Trigonal Y3MoS6 from first principles

Y3MoS6 was built from Y3MoO6 (R-3) by replacing O by S.

We optimised the atoms and lattice with plane-wave PBEsol in VASP, keeping the symmetry. We then ran r2SCAN (VASP) and the hybrid HSE06 (VASP) on the result.

Computing times, on virtual CPUs of a shared Intel Xeon server
Method | k-points | One run
PBEsol (VASP) | 4×4×4 | 2.9 min on 16 CPUs
r2SCAN (VASP) | 4×4×4 | 12 min on 8 CPUs
HSE06 (VASP) | 3×3×3 | 59 min on 16 CPUs
One run is the wall time to compute the 20-atom cell from scratch, at fixed geometry with those k-points, plus any analysis of its bands, orbitals and charges, which differs between methods.

The formation energy's elemental references include the S8 molecule. The density of states is a broadened average over interpolated bands, and can be 20% or more from the value at the Fermi level itself. Bulk Y3MoS6 was computed with parallel spins. At its relaxed geometry under PBEsol, one antiparallel start ends about 55 meV per magnetic atom lower, so the moment, gap and stability given are not the ground state's. A review of the runs doubts the spin moment per atom, formation energy, density of states and band gap from r2SCAN (VASP), as a missing or small moment may come from starting with too little spin, or none.

data_Y3MoS6
_symmetry_space_group_name_H-M 'R-3'
_symmetry_Int_Tables_number 148
_cell_length_a 11.538
_cell_length_b 11.538
_cell_length_c 11.094
_cell_angle_alpha 90
_cell_angle_beta 90
_cell_angle_gamma 120
loop_
_atom_site_label
_atom_site_fract_x
_atom_site_fract_y
_atom_site_fract_z
S1 0.0529 0.1984 0.383
S2 0.2044 0.1706 0.1035
Y1 0.0529 0.2805 0.1516
Mo1 0 0 0
Mo2 0 0 0.5

Formation energy (eV/atom): PBEsol gives −1.645
Spin moment per atom (μB): PBEsol gives 0.20, r2SCAN gives 0.00, HSE06 gives 0.30
Volume per atom (Å³): PBEsol gives 21.31
Density of states within 0.4 eV of E_F (states/eV per atom): PBEsol gives 0.35, r2SCAN gives 0.62

It has no band gap in PBEsol, and the states at the Fermi level are mainly Mo d. PBEsol+DMFT in the program w2dynamics has no result, as it moved more charge than its fixed density allows.